Relaxed structures: NaInTe2

Hydrostatic pressure was applied to NaInTe2. The atoms and the lattice relaxed at each pressure.

NaInTe2 (I4/mcm), unstable to distortion according to a learned potential, relaxed in r2SCAN (our DFT code):
{"group": "I4/mcm", "cell": {"a": 8.381, "c": 7.25}, "sites": [["In", "4b", 0, 0.5, 0.25], ["Na", "4a", 0, 0, 0.25], ["Te", "8h", 0.183, 0.317, 0]]}

NaInTe2 (I4/mcm), at 0.5 GPa, relaxed in r2SCAN (our DFT code):
{"group": "I4/mcm", "cell": {"a": 8.309, "c": 7.214}, "sites": [["In", "4b", 0, 0.5, 0.25], ["Na", "4a", 0, 0, 0.25], ["Te", "8h", 0.1846, 0.3154, 0]]}

NaInTe2 (I4/mcm), at 0.5 GPa, relaxed in PBEsol (GPAW):
{"group": "I4/mcm", "cell": {"a": 8.141, "c": 7.075}, "sites": [["In", "4b", 0, 0.5, 0.25], ["Na", "4a", 0, 0, 0.25], ["Te", "8h", 0.1897, 0.3103, 0]]}

NaInTe2 (I4/mcm), at 1 GPa, relaxed in r2SCAN (our DFT code):
{"group": "I4/mcm", "cell": {"a": 8.247, "c": 7.182}, "sites": [["In", "4b", 0, 0.5, 0.25], ["Na", "4a", 0, 0, 0.25], ["Te", "8h", 0.186, 0.314, 0]]}

NaInTe2 (I4/mcm), at 1 GPa, relaxed in PBEsol (GPAW):
{"group": "I4/mcm", "cell": {"a": 8.084, "c": 7.045}, "sites": [["In", "4b", 0, 0.5, 0.25], ["Na", "4a", 0, 0, 0.25], ["Te", "8h", 0.1911, 0.3089, 0]]}

NaInTe2 (I4/mcm), at 2 GPa, relaxed in r2SCAN (our DFT code):
{"group": "I4/mcm", "cell": {"a": 8.138, "c": 7.126}, "sites": [["In", "4b", 0, 0.5, 0.25], ["Na", "4a", 0, 0, 0.25], ["Te", "8h", 0.1885, 0.3115, 0]]}

NaInTe2 (I4/mcm), at 2 GPa, relaxed in PBEsol (GPAW):
{"group": "I4/mcm", "cell": {"a": 7.987, "c": 6.993}, "sites": [["In", "4b", 0, 0.5, 0.25], ["Na", "4a", 0, 0, 0.25], ["Te", "8h", 0.1935, 0.3065, 0]]}
